Relaxed structures from a DFT study of Pd on In's site in InP (F-43m)

They can include metastable forms and reference structures, such as a clean host or a free molecule. Learned potentials proposed many of the starting structures, and made any amorphous part.

A periodic cell (In26P27Pd, charge -3), relaxed in DD-RSH-CAM:
54
Lattice="-8.8286 0 8.8286 0 8.8286 8.8286 -8.8286 8.8286 0" pbc="T T T"
P -4.415 4.431 4.413
P -7.362 7.362 4.38
P -10.308 10.311 4.394
In -5.898 5.918 5.892
In -8.831 8.834 5.859
In -11.76 11.789 5.895
P -7.347 4.388 7.348
P -10.299 7.348 7.357
P -4.385 7.36 7.361
P -13.259 10.312 7.35
P -7.354 10.303 7.354
P -10.298 13.283 7.36
In -8.829 5.85 8.829
In -11.795 8.834 8.826
In -5.862 8.834 8.831
In -8.828 11.804 8.828
Pd -8.824 17.616 8.833
In -14.779 11.709 8.908
In -11.72 14.778 8.916
P -16.33 10.17 10.153
P -10.216 16.31 10.211
P -10.31 4.388 10.311
P -7.357 7.349 10.301
P -13.274 7.362 10.295
P -10.301 10.304 10.304
P -4.396 10.312 10.309
P -13.247 13.229 10.283
P -7.36 13.286 10.297
In -14.789 8.93 11.695
In -17.575 11.708 11.704
In -8.921 14.782 11.713
In -11.737 17.594 11.735
In -11.762 5.919 11.761
In -8.826 8.834 11.798
In -11.795 11.782 11.802
In -5.901 11.789 11.758
In -14.708 14.684 11.779
P -13.24 10.258 13.246
P -16.205 13.231 13.239
P -13.241 16.168 13.244
P -10.296 7.361 13.276
P -7.348 10.31 13.264
P -10.273 13.228 13.252
In -14.686 11.783 14.689
In -11.776 14.679 14.707
In -11.694 8.929 14.794
In -8.913 11.701 14.787
In -17.569 14.779 14.771
In -14.748 17.595 14.75
P -13.233 13.228 16.21
P -10.145 10.156 16.343
P -16.271 16.31 16.271
In -11.701 11.702 17.574
In -14.77 14.78 17.565

A periodic cell (In26P27Pd, charge -1), relaxed in DD-RSH-CAM:
54
Lattice="-8.8286 0 8.8286 0 8.8286 8.8286 -8.8286 8.8286 0" pbc="T T T"
Pd -8.813 8.805 0.011
In -11.649 8.824 2.835
P -4.416 4.402 4.412
P -7.336 7.356 4.401
P -10.27 10.304 4.387
In -2.975 2.893 5.867
In -11.792 5.917 5.873
In -5.879 5.896 5.892
In -0.029 5.878 5.901
In -8.817 8.824 5.87
P -4.378 7.361 7.341
P -7.341 10.295 7.347
P -10.322 13.18 7.335
P -7.357 4.413 7.357
P -10.303 7.37 7.36
P -13.291 10.295 7.39
In -8.829 5.889 8.829
In -11.799 8.823 8.841
In -5.86 8.824 8.815
In -8.829 11.754 8.828
In -11.718 14.727 8.813
In -5.94 14.726 8.836
In -14.773 11.771 8.9
P -10.087 16.186 10.134
P -16.299 10.225 10.231
P -10.301 4.413 10.301
P -13.283 7.361 10.314
P -7.352 7.37 10.299
P -10.316 10.296 10.31
P -4.367 10.295 10.269
P -7.338 13.184 10.32
P -13.231 13.276 10.299
In -14.768 8.913 11.736
In -17.592 11.79 11.742
In -11.783 5.897 11.76
In -5.863 5.922 11.784
In -8.842 8.824 11.786
In -5.859 11.723 11.784
In -11.79 11.786 11.786
In -8.806 14.708 11.753
P -13.238 10.289 13.247
P -10.311 13.273 13.237
P -13.24 16.269 13.245
P -10.323 7.355 13.254
P -7.387 10.303 13.269
P -16.166 13.276 13.255
In -14.69 11.786 14.704
In -6.009 8.824 14.819
In -11.712 8.914 14.757
In -8.896 11.778 14.752
P -13.247 13.273 16.192
P -10.174 10.208 16.274
P -16.4 16.182 16.346
In -11.707 11.763 17.583

A periodic cell (In26P27Pd, charge +1, net moment 2 μB), relaxed in DD-RSH-CAM:
54
Lattice="-8.8286 0 8.8286 0 8.8286 8.8286 -8.8286 8.8286 0" pbc="T T T"
In -2.912 2.926 0.014
In -5.899 5.884 0.024
In -2.906 0.024 2.912
In -0.01 2.933 2.924
In -8.806 5.883 2.936
In -2.953 5.89 2.949
In -5.876 2.933 2.95
P -4.413 4.401 4.415
P -7.351 7.351 4.411
P -10.286 10.283 4.418
In -5.92 0.023 5.918
In -8.816 2.927 5.913
In -2.953 2.933 5.878
In -11.764 5.882 5.894
In -5.876 5.89 5.879
In -0.024 5.883 5.894
In -8.819 8.816 5.893
In -5.878 11.759 5.886
P -7.355 4.415 7.359
P -10.298 7.35 7.361
P -4.406 7.353 7.354
P -13.243 10.281 7.371
P -7.35 10.288 7.356
P -10.3 13.209 7.356
In -5.909 2.931 8.817
In -8.826 5.89 8.831
In -2.928 5.886 8.802
In -11.767 8.816 8.838
In -5.887 8.816 8.823
In -8.828 11.749 8.83
Pd -8.82 17.608 8.836
P -16.297 10.194 10.194
P -10.188 16.228 10.193
P -10.297 4.415 10.303
P -7.354 7.35 10.302
P -13.251 7.352 10.305
P -10.303 10.289 10.305
P -4.41 10.282 10.29
P -13.242 13.229 10.304
P -7.355 13.211 10.304
In -14.742 8.842 11.747
In -5.886 5.886 11.769
In -8.835 8.816 11.767
In -11.773 11.758 11.779
P -10.303 7.351 13.248
P -13.239 10.281 13.247
P -7.367 10.283 13.243
P -16.178 13.229 13.244
P -10.299 13.227 13.25
P -13.238 16.183 13.247
In -11.738 8.842 14.745
P -13.235 13.228 16.189
P -10.176 10.182 16.305
P -16.297 16.227 16.293

A periodic cell (In26P27Pd, net moment 3 μB), relaxed in DD-RSH-CAM:
54
Lattice="-8.8286 0 8.8286 0 8.8286 8.8286 -8.8286 8.8286 0" pbc="T T T"
In -2.909 2.914 0.005
In -2.931 0.014 2.93
In -5.889 2.961 2.941
In -8.839 5.911 2.928
P -4.414 4.422 4.414
P -7.358 7.364 4.407
P -10.3 10.302 4.419
In -5.898 0.014 5.897
In -8.828 2.913 5.92
In -2.941 2.96 5.886
In -11.769 5.878 5.89
In -5.885 5.901 5.881
In -8.827 8.832 5.886
P -7.356 4.418 7.354
P -10.299 7.356 7.357
P -4.409 7.364 7.356
P -13.237 10.302 7.356
P -7.356 10.303 7.358
P -10.296 13.252 7.36
In -5.916 2.919 8.821
In -14.728 5.911 8.822
In -8.829 5.888 8.829
In -2.93 5.911 8.831
In -11.771 8.832 8.83
In -5.886 8.832 8.827
In -8.829 11.779 8.829
Pd -8.823 17.609 8.833
P -16.292 10.208 10.19
P -10.24 16.261 10.236
P -10.301 4.417 10.304
P -13.248 7.365 10.301
P -7.356 7.356 10.301
P -10.3 10.303 10.301
P -4.419 10.303 10.303
P -13.248 13.23 10.294
P -7.36 13.254 10.297
In -8.831 2.917 11.74
In -14.747 8.855 11.739
In -11.774 5.901 11.773
In -5.889 5.88 11.768
In -8.831 8.833 11.77
In -11.775 11.773 11.779
P -10.3 7.364 13.25
P -13.24 10.288 13.245
P -7.356 10.302 13.239
P -16.191 13.23 13.238
P -13.242 16.178 13.244
P -10.291 13.23 13.253
In -8.822 5.911 14.728
In -14.707 11.772 14.71
In -11.735 8.855 14.751
P -13.233 13.229 16.196
P -16.247 16.261 16.248
P -10.183 10.198 16.305
